Relaxed structures: YRh7

One point defect at a time was put into YRh7: Y vacancy; Rh vacancy (next to 12 Rh). The perfect cell has 32 atoms. Its lattice was held, and the atoms relaxed.

YRh7 (Fm-3m), relaxed in r2SCAN (VASP):
{"group": "Fm-3m", "cell": {"a": 7.799}, "sites": [["Rh", "4b", 0, 0, 0.5], ["Rh", "24d", 0, 0.25, 0.25], ["Y", "4a", 0, 0, 0]]}

YRh7 (Fm-3m), relaxed in PBEsol (Quantum ESPRESSO):
{"group": "Fm-3m", "cell": {"a": 7.744}, "sites": [["Rh", "4b", 0, 0, 0.5], ["Rh", "24d", 0, 0.25, 0.25], ["Y", "4a", 0, 0, 0]]}

A neutral Y vacancy in YRh7 (Fm-3m), 32-atom cell, relaxed in r2SCAN (VASP):
{"group": "Pm-3m", "cell": {"a": 7.799}, "sites": [["Rh", "1b", 0.5, 0.5, 0.5], ["Rh", "3d", 0, 0, 0.5], ["Rh", "12i", 0, 0.2388, 0.2388], ["Rh", "12j", 0.2494, 0.2494, 0.5], ["Y", "3c", 0, 0.5, 0.5]]}

A neutral Y vacancy in YRh7 (Fm-3m), 32-atom cell, relaxed in PBEsol (Quantum ESPRESSO):
{"group": "Pm-3m", "cell": {"a": 7.744}, "sites": [["Rh", "1b", 0.5, 0.5, 0.5], ["Rh", "3d", 0, 0, 0.5], ["Rh", "12i", 0, 0.2392, 0.2392], ["Rh", "12j", 0.2493, 0.2493, 0.5], ["Y", "3c", 0, 0.5, 0.5]]}

A neutral Rh vacancy (next to 12 Rh) in YRh7 (Fm-3m), 32-atom cell, relaxed in r2SCAN (VASP):
{"group": "Pm-3m", "cell": {"a": 7.799}, "sites": [["Rh", "3d", 0, 0, 0.5], ["Rh", "12i", 0, 0.2498, 0.2498], ["Rh", "12j", 0.2494, 0.2494, 0.5], ["Y", "1a", 0, 0, 0], ["Y", "3c", 0, 0.5, 0.5]]}

A neutral Rh vacancy (next to 12 Rh) in YRh7 (Fm-3m), 32-atom cell, relaxed in PBEsol (Quantum ESPRESSO):
{"group": "Pm-3m", "cell": {"a": 7.744}, "sites": [["Rh", "3d", 0, 0, 0.5], ["Rh", "12i", 0, 0.2498, 0.2498], ["Rh", "12j", 0.2495, 0.2495, 0.5], ["Y", "1a", 0, 0, 0], ["Y", "3c", 0, 0.5, 0.5]]}
